Hexagonal RbY2TlS4 from first principles

The starting structure is a calculated one from the Open Quantum Materials Database.

Method
HSE06: hybrid DFT (our DFT code), gave the structure
r2SCAN: meta-GGA DFT (our DFT code), relaxed for itself
PBEsol+SOC: plane-wave DFT (our DFT code), relaxed for itself

Computing times, on virtual CPUs of a shared AMD EPYC server
Method | k-points | One run
HSE06 (our DFT code) | 7×7×2 | 90 s on 2 CPUs
HSE06 (VASP) | 4×4×1 | not given
r2SCAN (our DFT code) | 7×7×2 | 35 s on 1 CPU
PBEsol+SOC (our DFT code) | 7×7×2 | 36 s on 1 CPU
rSCAN (GPAW) | 7×7×2 | not given
DD-r2SCANH (VASP) | 4×4×1 | not given
HSE06+BSE (VASP) | 8×8×2 | not given
One run is the wall time to compute the 8-atom cell from scratch, at fixed geometry with those k-points, plus any analysis of its bands, orbitals and charges, which differs between methods. One run of DD-r2SCANH (VASP) leaves out the run for its permittivity. Semilocal runs correct the energies, forces and stresses of HSE06 (VASP) for a coarse k-mesh, and a single run's time leaves them out. The time of a method with +BSE in its name includes its semilocal bands and screening, but not the run whose gap it borrows.

The formation energy's elemental references include the S8 molecule.

Structure
data_RbY2TlS4
_symmetry_space_group_name_H-M 'P-6m2'
_symmetry_Int_Tables_number 187
_cell_length_a 4.037
_cell_length_b 4.037
_cell_length_c 15.178
_cell_angle_alpha 90
_cell_angle_beta 90
_cell_angle_gamma 120
loop_
_atom_site_label
_atom_site_fract_x
_atom_site_fract_y
_atom_site_fract_z
S1 0.6667 0.3333 0.3501
S2 0 0 0.1556
Rb1 0.6667 0.3333 0
Y1 0.3333 0.6667 0.2531
Tl1 0 0 0.5

Rb has 6 S at 3.32 Å; Y has 6 S at 2.76 Å; Tl has 6 S at 3.26 Å.

Properties
Property | Method and value
Band gap (eV) | HSE06 gives 2.85, r2SCAN gives 2.40, PBEsol+SOC gives 1.74
Formation energy (eV/atom) | HSE06 gives −1.875, r2SCAN gives −1.975, PBEsol+SOC gives −1.705
Volume per atom (Å³) | HSE06 gives 26.78, r2SCAN gives 26.78, PBEsol+SOC gives 25.65
Bulk modulus (GPa) | PBEsol+SOC gives 49
Harmonic-mean electron mass (m_e) | r2SCAN gives 0.849
Harmonic-mean hole mass (m_e) | r2SCAN gives 1.02, PBEsol+SOC gives 0.84

In HSE06 the gap is indirect. Excitons were added by the Bethe-Salpeter equation (HSE06+BSE, in VASP), on r2SCAN bands moved rigidly to the gap of HSE06. The equation's k-mesh and limited bands can put its refractive index 5% off, or 10% near the absorption edge. HSE06's gap is often 1 to 3 eV too narrow in a wide-gap crystal, and about 1 eV in a thin film, which puts the excitons too low by as much, and an index up to 15% too high. In HSE06+BSE, the mean refractive index at 589 nm is 2.64.

Stability
At 0 K, HSE06 finds no imaginary vibration at the zone centre.